Relaxed structures: Sc5GeS5

The outermost plane of Sc on both faces of a (100) film of Sc5GeS5 was replaced by Y, In or Er. The film has 22 atoms in its cell. They relaxed, at the in-plane lattice that an earlier step gave it.

A (100) film of Sc5GeS5, about 11 Å thick (on the ordered crystal's own axes), relaxed in PBEsol (VASP):
22
Lattice="5.1996 0 0 0 7.3385 0 0 0 22.2494" pbc="T T F"
S 2.6 0.007 6.393
S 2.6 3.692 6.388
Sc 0 0.119 6.727
Sc 0 3.581 6.73
Sc 2.6 5.514 8.17
S 0 1.846 8.445
Ge 0 5.523 8.365
S 2.6 0.004 10.182
Sc 0 3.653 10.247
S 2.6 3.711 10.206
Sc 0 0.043 10.28
Sc 2.6 1.826 11.969
S 0 5.497 12.043
Sc 2.6 5.555 12.002
S 0 1.865 12.067
S 2.6 0.023 13.805
Ge 2.6 3.685 13.885
Sc 0 3.693 14.08
Sc 2.6 1.75 15.522
Sc 2.6 5.627 15.519
S 0 1.862 15.857
S 0 5.515 15.862

A (100) film of Sc5GeS5, about 11 Å thick (on the ordered crystal's own axes), relaxed in LDA (our DFT code):
22
Lattice="5.1996 0 0 0 7.3385 0 0 0 22.2494" pbc="T T F"
S 2.6 0.015 6.502
S 2.6 3.685 6.497
Sc 0 0.124 6.802
Sc 0 3.577 6.806
Sc 2.6 5.515 8.229
Ge 0 5.524 8.404
S 0 1.845 8.496
S 2.6 -0.001 10.199
S 2.6 3.715 10.221
Sc 0 0.041 10.305
Sc 0 3.654 10.265
Sc 2.6 1.828 11.945
S 0 5.492 12.028
Sc 2.6 5.554 11.985
S 0 1.87 12.051
S 2.6 0.024 13.753
Ge 2.6 3.684 13.846
Sc 0 3.693 14.021
Sc 2.6 1.745 15.447
Sc 2.6 5.631 15.444
S 0 1.854 15.747
S 0 5.523 15.752

A (100) film of Sc5GeS5, about 11 Å thick (on the ordered crystal's own axes), relaxed in r2SCAN (our DFT code):
22
Lattice="5.1996 0 0 0 7.3385 0 0 0 22.2494" pbc="T T F"
S 2.6 0.001 6.276
S 2.6 3.702 6.275
Sc 0 0.121 6.645
Sc 0 3.583 6.65
Sc 2.6 5.518 8.084
Ge 0 5.526 8.298
S 0 1.846 8.381
Sc 0 0.039 10.234
Sc 0 3.659 10.197
S 2.6 3.72 10.214
S 2.6 7.333 10.198
Sc 2.6 1.83 12.015
S 0 5.487 12.035
S 0 1.875 12.051
Sc 2.6 5.549 12.053
S 2.6 0.023 13.869
Ge 2.6 3.682 13.952
Sc 0 3.689 14.165
Sc 2.6 1.748 15.605
Sc 2.6 5.624 15.6
S 0 1.869 15.973
S 0 5.506 15.974

A (100) film of Sc5GeS5, about 11 Å thick (on the ordered crystal's own axes), with Y for the outermost Sc, relaxed in PBEsol (VASP):
22
Lattice="5.1996 0 0 0 7.3385 0 0 0 22.4591" pbc="T T F"
S 2.6 3.767 6.322
S 2.6 7.274 6.325
Y 0 0.119 6.682
Y 0 3.581 6.686
Sc 2.6 5.516 8.295
Ge 0 5.523 8.507
S 0 1.847 8.589
S 2.6 0.006 10.264
S 2.6 3.708 10.29
Sc 0 0.047 10.395
Sc 0 3.65 10.365
Sc 2.6 1.823 12.064
Sc 2.6 5.558 12.094
S 0 1.863 12.195
S 0 5.499 12.169
S 2.6 0.022 13.87
Ge 2.6 3.685 13.952
Sc 0 3.692 14.164
Y 2.6 1.75 15.777
Y 2.6 5.627 15.773
S 0 1.934 16.134
S 0 5.441 16.137

A (100) film of Sc5GeS5, about 11 Å thick (on the ordered crystal's own axes), with Y for the outermost Sc, relaxed in LDA (our DFT code):
22
Lattice="5.1996 0 0 0 7.3385 0 0 0 22.4591" pbc="T T F"
S 2.6 3.763 6.432
S 2.6 7.276 6.437
Y 0 0.122 6.753
Y 0 3.577 6.758
Sc 2.6 5.516 8.354
S 0 1.845 8.642
Ge 0 5.523 8.551
S 2.6 0.002 10.279
S 2.6 3.712 10.303
Sc 0 0.045 10.421
Sc 0 3.651 10.384
Sc 2.6 1.825 12.038
Sc 2.6 5.557 12.075
S 0 1.867 12.18
S 0 5.496 12.156
S 2.6 0.024 13.817
Ge 2.6 3.684 13.908
Sc 0 3.692 14.105
Y 2.6 1.747 15.706
Y 2.6 5.63 15.701
S 0 1.932 16.022
S 0 5.445 16.027

A (100) film of Sc5GeS5, about 11 Å thick (on the ordered crystal's own axes), with Y for the outermost Sc, relaxed in r2SCAN (our DFT code):
22
Lattice="5.1996 0 0 0 7.3385 0 0 0 22.4591" pbc="T T F"
S 2.6 3.771 6.204
S 2.6 7.272 6.204
Y 0 0.119 6.595
Y 0 3.585 6.602
Sc 2.6 5.52 8.229
Ge 0 5.526 8.441
S 0 1.846 8.528
Sc 0 3.656 10.316
S 2.6 3.718 10.297
S 2.6 7.335 10.279
Sc 0 0.043 10.351
Sc 2.6 1.826 12.108
Sc 2.6 5.552 12.143
S 0 1.873 12.18
S 0 5.49 12.162
S 2.6 0.023 13.931
Ge 2.6 3.682 14.018
Sc 0 3.688 14.23
Y 2.6 1.75 15.864
Y 2.6 5.623 15.857
S 0 1.936 16.255
S 0 5.437 16.255

A (100) film of Sc5GeS5, about 11 Å thick (on the ordered crystal's own axes), with In for the outermost Sc, relaxed in PBEsol (VASP):
22
Lattice="5.1996 0 0 0 7.3385 0 0 0 22.4591" pbc="T T F"
S 2.6 0.024 6.274
S 2.6 3.649 6.289
In 0 0.255 6.615
In 0 3.441 6.667
Sc 2.6 5.507 7.956
Ge 0 5.546 8.337
S 0 1.81 8.727
Sc 0 3.682 10.286
S 2.6 3.751 10.304
S 2.6 7.297 10.308
Sc 0 0.017 10.389
Sc 2.6 1.852 12.07
S 0 1.911 12.151
S 0 5.457 12.155
Sc 2.6 5.526 12.173
S 2.6 0.059 13.732
Ge 2.6 3.662 14.122
Sc 0 3.701 14.503
In 2.6 1.614 15.844
In 2.6 5.767 15.792
S 0 1.845 16.185
S 0 5.558 16.17

A (100) film of Sc5GeS5, about 11 Å thick (on the ordered crystal's own axes), with In for the outermost Sc, relaxed in LDA (our DFT code):
22
Lattice="5.1996 0 0 0 7.3385 0 0 0 22.4591" pbc="T T F"
S 2.6 0.025 6.427
S 2.6 3.657 6.441
In 0 0.253 6.705
In 0 3.44 6.757
Sc 2.6 5.511 8.095
Ge 0 5.545 8.398
S 0 1.808 8.783
Sc 0 3.683 10.305
S 2.6 3.756 10.311
S 2.6 7.292 10.315
Sc 0 0.013 10.418
Sc 2.6 1.856 12.041
S 0 1.916 12.144
S 0 5.452 12.148
Sc 2.6 5.525 12.154
S 2.6 0.061 13.676
Ge 2.6 3.663 14.061
Sc 0 3.696 14.364
In 2.6 5.767 15.702
In 2.6 1.616 15.754
S 0 1.844 16.032
S 0 5.551 16.018

A (100) film of Sc5GeS5, about 11 Å thick (on the ordered crystal's own axes), with In for the outermost Sc, relaxed in r2SCAN (our DFT code):
22
Lattice="5.1996 0 0 0 7.3385 0 0 0 22.4591" pbc="T T F"
S 2.6 0.089 5.958
S 2.6 3.612 5.986
In 0 0.263 6.492
In 0 3.441 6.522
Sc 2.6 5.531 7.523
Ge 0 5.536 8.189
S 0 1.831 8.606
Sc 0 3.683 10.236
Sc 0 0.022 10.289
S 2.6 3.723 10.383
S 2.6 7.318 10.373
S 0 1.89 12.086
S 0 5.484 12.076
Sc 2.6 1.848 12.17
Sc 2.6 5.525 12.223
S 2.6 0.038 13.853
Ge 2.6 3.671 14.27
Sc 0 3.677 14.936
In 2.6 5.767 15.937
In 2.6 1.606 15.967
S 0 1.78 16.501
S 0 5.596 16.473
